Computed properties of NaCuS (F-43m)

This crystal was built from NaAgS (F-43m) by replacing Ag by Cu.

VASP relaxed the cell in HSE06, with PBE PAW potentials (Na_pv, S, Cu), a 520 eV cutoff, Gaussian smearing of 0.02 eV, 25% exact exchange screened at 0.2 1/Å. A copy was also relaxed with r2SCAN (VASP) and the machine-learned potential PET-MAD-S 1.6+D3(BJ).

Computing times, on virtual CPUs of a shared Intel Xeon server
Method | k-points | One run
HSE06 (VASP) | 8×8×8 | not given
r2SCAN (VASP) | 8×8×8 | not given
rSCAN (GPAW) | 8×8×8 | 42 s on 2 CPUs
mBEEF (VASP) | 8×8×8 | not given
HSEsol (VASP) | 5×5×5 | not given
PET-MAD-S 1.6+D3(BJ) | n/a | under 1 s on 1 CPU
One run is the wall time to compute the 3-atom cell from scratch, at fixed geometry with those k-points, plus any analysis of its bands, orbitals and charges, which differs between methods.

A machine-learned potential finds that this structure, once disturbed, distorts and gains at least 182 meV per atom. The formation energy's elemental references include the S8 molecule.

Property | Method and value
Band gap (eV) | HSE06 gives 1.58, r2SCAN gives 0.60
Formation energy (eV/atom) | HSE06 gives −0.588, r2SCAN gives −0.577, PET-MAD-S 1.6+D3(BJ) gives −0.627
Volume per atom (Å³) | HSE06 gives 17.93, r2SCAN gives 17.38, PET-MAD-S 1.6+D3(BJ) gives 16.96
Harmonic-mean electron mass (m_e) | r2SCAN gives 0.143

In HSE06 the gap is direct; the valence edge is mainly Cu d and S p; the conduction edge is mainly Cu s and S s. All-electron LDA in the program Elk disagrees on the band gap, giving 0.03 eV. PBEsol in the program VASP disagrees on the band gap, giving 0.18 eV.

At 0 K, PBEsol in the program VASP finds it unstable against strain.

data_NaCuS
_symmetry_space_group_name_H-M 'F-43m'
_symmetry_Int_Tables_number 216
_cell_length_a 5.993
_cell_length_b 5.993
_cell_length_c 5.993
_cell_angle_alpha 90
_cell_angle_beta 90
_cell_angle_gamma 90
loop_
_atom_site_label
_atom_site_fract_x
_atom_site_fract_y
_atom_site_fract_z
Na1 0 0 0
S1 0.25 0.25 0.25
Cu1 0 0 0.5